Tetragonal TiCoCu2 from first principles

The starting structure is that of TiCu (P4/nmm), with half of the Ti replaced by Co in one ordered arrangement.

We optimised the atoms and lattice with plane-wave PBEsol in VASP, keeping the symmetry. For comparison we relaxed it with the machine-learned potential MACE-MPA-0 and PBE (Quantum ESPRESSO).

Computing times, on virtual CPUs of a shared server
Method | k-points | One run
PBEsol (VASP) | 12×12×7 | not given
PBE (Quantum ESPRESSO) | 12×12×7 | 2.2 min on 2 CPUs
r2SCAN (GPAW) | 12×12×7 | not given
MACE-MPA-0 | n/a | under 1 s on 1 CPU
One run is the wall time to compute the 4-atom cell from scratch, at fixed geometry with those k-points, plus any analysis of its bands, orbitals and charges, which differs between methods.

PBEsol: This metal's shear constants change too much with the k-mesh or smearing to give. The properties listed below are for a state with no moment on Co. The Fermi velocity is from interpolated bands, which at times puts it 10 to 20% too low. The density of states is a broadened average over interpolated bands, and can be 20% or more from the value at the Fermi level itself.

Property | Method and value
Formation energy (eV/atom) | PBEsol gives −0.119, MACE-MPA-0 gives −0.130, PBE gives −0.098
Volume per atom (Å³) | PBEsol gives 12.11, MACE-MPA-0 gives 12.68, PBE gives 12.63
Bulk modulus (GPa) | PBEsol gives 175, MACE-MPA-0 gives 158
Density of states at E_F (states/eV per atom) | PBEsol gives 0.47, PBE gives 0.51
Highest phonon at Γ (cm⁻¹) | PBEsol gives 294, MACE-MPA-0 gives 244
Mean Fermi velocity (10⁵ m/s) | PBEsol gives 3.4, PBE gives 3.2

It has no band gap in PBEsol, and the states at the Fermi level are mainly Co d and Ti d.

At 0 K, PBEsol finds no imaginary vibration at the zone centre.

The crystal is tetragonal (P4mm). Its primitive cell in fractional coordinates:
a, b, c = 3.038, 3.038, 5.248 Å; α, β, γ = 90°, 90°, 90°
Ti 0.5 0.5 0.605
Co 0 0 0.3826
Cu 0 0 0.8932
Cu 0.5 0.5 0.1191